Relaxed structures: YZr4O9

Hydrostatic pressure was applied to YZr4O9. The atoms and the lattice relaxed at each pressure.

YZr4O9 (P1), relaxed in r2SCAN+D3(BJ):
14
Lattice="5.1819 -0.0249 0.0204 2.2871 5.5838 0.017 2.2764 0.1623 5.8671" pbc="T T T"
Y 0.012 0.014 0.01
O 1.448 3.489 0.038
O 4.071 4.128 0.698
Zr 2.725 2.464 1.247
O 3.846 0.603 1.725
O 1.283 0.977 1.657
Zr 4.764 4.801 2.535
O 6.235 3.306 2.815
O 3.606 2.861 3.178
Zr 5.168 1.42 3.28
O 8.589 5.336 3.984
O 6.082 5.568 4.248
Zr 7.241 3.783 4.665
O 6.121 2.039 5.195

YZr4O9 (P1), at 2.5 GPa, relaxed in r2SCAN:
14
Lattice="5.1758 -0.0264 0.0252 2.2828 5.5706 0.0222 2.2791 0.1644 5.8639" pbc="T T T"
Y 0.012 0.014 0.012
O 1.446 3.48 0.039
O 4.073 4.117 0.699
Zr 2.719 2.464 1.253
O 3.841 0.605 1.729
O 1.282 0.975 1.655
Zr 4.753 4.789 2.536
O 6.229 3.298 2.814
O 3.604 2.853 3.187
Zr 5.164 1.413 3.284
O 8.586 5.329 3.998
O 6.078 5.551 4.251
Zr 7.237 3.772 4.666
O 6.113 2.036 5.196

YZr4O9 (P1), at 2.5 GPa, relaxed in PBEsol:
14
Lattice="5.1481 -0.028 0.0295 2.2686 5.5318 0.0298 2.2719 0.1686 5.8366" pbc="T T T"
Y 0.012 0.005 0.018
O 1.434 3.453 0.044
O 4.055 4.091 0.696
Zr 2.712 2.452 1.257
O 1.28 0.963 1.644
O 3.823 0.613 1.725
Zr 4.719 4.758 2.537
O 6.205 3.271 2.795
O 3.59 2.845 3.185
Zr 5.144 1.404 3.27
O 8.544 5.303 4.007
O 6.043 5.509 4.231
Zr 7.196 3.745 4.647
O 6.071 2.023 5.183

YZr4O9 (P1), at 2.5 GPa, relaxed in r2SCAN+D3(BJ):
14
Lattice="5.1627 -0.0271 0.0256 2.2762 5.5563 0.0211 2.2738 0.1625 5.8488" pbc="T T T"
Y 0.012 0.015 0.011
O 1.44 3.468 0.039
O 4.058 4.108 0.697
Zr 2.714 2.454 1.25
O 3.833 0.603 1.722
O 1.279 0.968 1.65
Zr 4.744 4.776 2.532
O 6.22 3.287 2.804
O 3.596 2.848 3.18
Zr 5.151 1.411 3.276
O 8.56 5.312 3.986
O 6.059 5.54 4.238
Zr 7.218 3.76 4.655
O 6.096 2.026 5.185

YZr4O9 (P1), at 2.5 GPa, relaxed in HSE06:
14
Lattice="5.1628 -0.032 0.0309 2.2708 5.5346 0.0351 2.2797 0.1719 5.8568" pbc="T T T"
Y 0.015 0.01 0.028
O 1.439 3.457 0.041
O 4.093 4.07 0.691
Zr 2.696 2.48 1.277
O 3.826 0.626 1.738
O 1.276 0.97 1.655
Zr 4.714 4.758 2.531
O 6.2 3.265 2.819
O 3.601 2.832 3.206
Zr 5.155 1.391 3.292
O 8.578 5.309 4.028
O 6.06 5.499 4.254
Zr 7.226 3.747 4.656
O 6.1 2.035 5.188

YZr4O9 (P1), at 5 GPa, relaxed in r2SCAN:
14
Lattice="5.1574 -0.0287 0.0306 2.272 5.5434 0.0272 2.2771 0.1654 5.8466" pbc="T T T"
Y 0.012 0.015 0.013
O 1.438 3.46 0.041
O 4.061 4.095 0.7
Zr 2.709 2.455 1.257
O 1.278 0.966 1.648
O 3.829 0.606 1.728
Zr 4.734 4.765 2.534
O 6.214 3.28 2.804
O 3.593 2.841 3.19
Zr 5.149 1.405 3.281
O 8.559 5.306 4.002
O 6.057 5.524 4.243
Zr 7.216 3.75 4.657
O 6.089 2.024 5.188

YZr4O9 (P1), at 5 GPa, relaxed in PBEsol:
14
Lattice="5.1294 -0.0304 0.0343 2.2576 5.5057 0.0341 2.2691 0.1691 5.8188" pbc="T T T"
Y 0.012 0.006 0.019
O 1.426 3.432 0.044
O 4.041 4.072 0.697
Zr 2.703 2.442 1.259
O 1.277 0.955 1.637
O 3.811 0.612 1.723
Zr 4.7 4.735 2.534
O 6.189 3.255 2.784
O 3.578 2.833 3.186
Zr 5.128 1.397 3.266
O 8.515 5.28 4.009
O 6.02 5.483 4.223
Zr 7.173 3.724 4.637
O 6.046 2.01 5.174

YZr4O9 (P1), at 5 GPa, relaxed in r2SCAN+D3(BJ):
14
Lattice="5.1446 -0.0297 0.0305 2.2652 5.5295 0.026 2.2714 0.1633 5.8322" pbc="T T T"
Y 0.012 0.016 0.012
O 1.432 3.447 0.039
O 4.046 4.087 0.698
Zr 2.704 2.444 1.252
O 1.276 0.959 1.644
O 3.821 0.604 1.721
Zr 4.725 4.752 2.53
O 6.204 3.27 2.794
O 3.584 2.836 3.183
Zr 5.136 1.403 3.273
O 8.533 5.29 3.99
O 6.037 5.513 4.231
Zr 7.196 3.739 4.646
O 6.072 2.014 5.177

YZr4O9 (P1), at 5 GPa, relaxed in HSE06:
14
Lattice="5.1444 -0.0344 0.0362 2.2599 5.5099 0.0398 2.2776 0.1726 5.8383" pbc="T T T"
Y 0.015 0.011 0.029
O 1.432 3.437 0.041
O 4.079 4.052 0.692
Zr 2.688 2.469 1.277
O 1.273 0.963 1.648
O 3.815 0.625 1.737
Zr 4.696 4.736 2.53
O 6.183 3.249 2.809
O 3.588 2.82 3.207
Zr 5.14 1.384 3.288
O 8.55 5.289 4.031
O 6.038 5.474 4.246
Zr 7.204 3.727 4.645
O 6.076 2.024 5.18

YZr4O9 (P1), at 7.5 GPa, relaxed in r2SCAN:
14
Lattice="5.1399 -0.0317 0.0351 2.261 5.5175 0.0321 2.2745 0.1663 5.8301" pbc="T T T"
Y 0.012 0.016 0.015
O 1.43 3.439 0.041
O 4.049 4.076 0.7
Zr 2.7 2.445 1.259
O 1.275 0.958 1.642
O 3.818 0.606 1.727
Zr 4.714 4.742 2.532
O 6.198 3.264 2.795
O 3.582 2.828 3.192
Zr 5.134 1.398 3.278
O 8.532 5.284 4.005
O 6.034 5.498 4.236
Zr 7.194 3.73 4.648
O 6.066 2.012 5.18

YZr4O9 (P1), at 7.5 GPa, relaxed in PBEsol:
14
Lattice="5.1127 -0.034 0.0401 2.2463 5.4777 0.0413 2.2682 0.1715 5.8038" pbc="T T T"
Y 0.012 0.008 0.021
O 1.418 3.411 0.046
O 4.032 4.049 0.699
Zr 2.692 2.433 1.263
O 1.272 0.947 1.631
O 3.801 0.612 1.725
Zr 4.68 4.71 2.534
O 6.173 3.238 2.778
O 3.567 2.817 3.191
Zr 5.115 1.388 3.265
O 8.492 5.257 4.017
O 5.999 5.454 4.22
Zr 7.154 3.703 4.63
O 6.025 2 5.168

YZr4O9 (P1), at 7.5 GPa, relaxed in r2SCAN+D3(BJ):
14
Lattice="5.1274 -0.0328 0.0347 2.2542 5.5034 0.0307 2.2685 0.1641 5.8164" pbc="T T T"
Y 0.012 0.017 0.014
O 1.424 3.427 0.04
O 4.035 4.068 0.698
Zr 2.695 2.434 1.254
O 1.272 0.951 1.639
O 3.811 0.603 1.72
Zr 4.705 4.729 2.528
O 6.189 3.254 2.785
O 3.573 2.823 3.184
Zr 5.121 1.395 3.27
O 8.506 5.267 3.993
O 6.015 5.486 4.224
Zr 7.174 3.718 4.637
O 6.048 2.002 5.169

YZr4O9 (P1), at 7.5 GPa, relaxed in HSE06:
14
Lattice="5.1269 -0.0375 0.0411 2.2488 5.4852 0.0447 2.2753 0.1733 5.8211" pbc="T T T"
O 1.425 3.418 0.042
Y 5.142 -0.025 0.072
O 4.067 4.033 0.693
Zr 2.679 2.459 1.278
O 1.27 0.956 1.641
O 3.804 0.624 1.736
Zr 4.677 4.714 2.528
O 6.165 3.234 2.801
O 3.576 2.807 3.208
Zr 5.125 1.377 3.284
O 8.524 5.268 4.033
O 6.016 5.449 4.239
Zr 7.183 3.708 4.636
O 6.052 2.013 5.172

YZr4O9 (P1), at 10 GPa, relaxed in r2SCAN:
14
Lattice="5.1232 -0.0349 0.0392 2.25 5.4924 0.0367 2.2716 0.1671 5.8146" pbc="T T T"
O 1.422 3.419 0.042
Y 5.136 -0.018 0.055
O 4.037 4.057 0.701
Zr 2.691 2.435 1.261
O 1.271 0.951 1.636
O 3.808 0.606 1.725
Zr 4.696 4.719 2.531
O 6.183 3.248 2.786
O 3.57 2.816 3.193
Zr 5.12 1.39 3.274
O 8.505 5.261 4.008
O 6.012 5.472 4.23
Zr 7.172 3.709 4.64
O 6.042 2 5.172

YZr4O9 (P1), at 10 GPa, relaxed in PBEsol:
14
Lattice="5.0957 -0.0373 0.0439 2.2351 5.4534 0.0457 2.2649 0.1722 5.7878" pbc="T T T"
Y 0.012 0.009 0.022
O 1.41 3.391 0.046
O 4.019 4.032 0.7
Zr 2.683 2.422 1.264
O 1.269 0.94 1.625
O 3.791 0.611 1.723
Zr 4.661 4.688 2.533
O 6.156 3.223 2.769
O 3.555 2.804 3.191
Zr 5.1 1.382 3.261
O 8.464 5.235 4.018
O 5.977 5.429 4.213
Zr 7.131 3.683 4.621
O 6.001 1.988 5.16

YZr4O9 (P1), at 10 GPa, relaxed in r2SCAN+D3(BJ):
14
Lattice="5.1109 -0.0363 0.0388 2.243 5.4782 0.0358 2.2657 0.1653 5.8015" pbc="T T T"
O 1.417 3.407 0.04
Y 5.123 -0.019 0.054
O 4.024 4.049 0.698
Zr 2.686 2.425 1.256
O 1.269 0.944 1.633
O 3.801 0.603 1.719
Zr 4.685 4.707 2.528
O 6.172 3.238 2.776
O 3.561 2.81 3.186
Zr 5.107 1.388 3.267
O 8.48 5.244 3.997
O 5.993 5.46 4.218
Zr 7.152 3.698 4.629
O 6.025 1.99 5.162

YZr4O9 (P1), at 10 GPa, relaxed in HSE06:
14
Lattice="5.1104 -0.0405 0.045 2.2381 5.4614 0.049 2.2724 0.174 5.805" pbc="T T T"
O 1.418 3.399 0.043
Y 5.126 -0.027 0.076
O 4.054 4.016 0.694
Zr 2.672 2.448 1.278
O 1.267 0.949 1.636
O 3.795 0.623 1.734
Zr 4.659 4.692 2.527
O 6.149 3.219 2.793
O 3.564 2.794 3.207
Zr 5.11 1.371 3.28
O 8.497 5.246 4.034
O 5.994 5.425 4.231
Zr 7.162 3.69 4.628
O 6.028 2.002 5.164
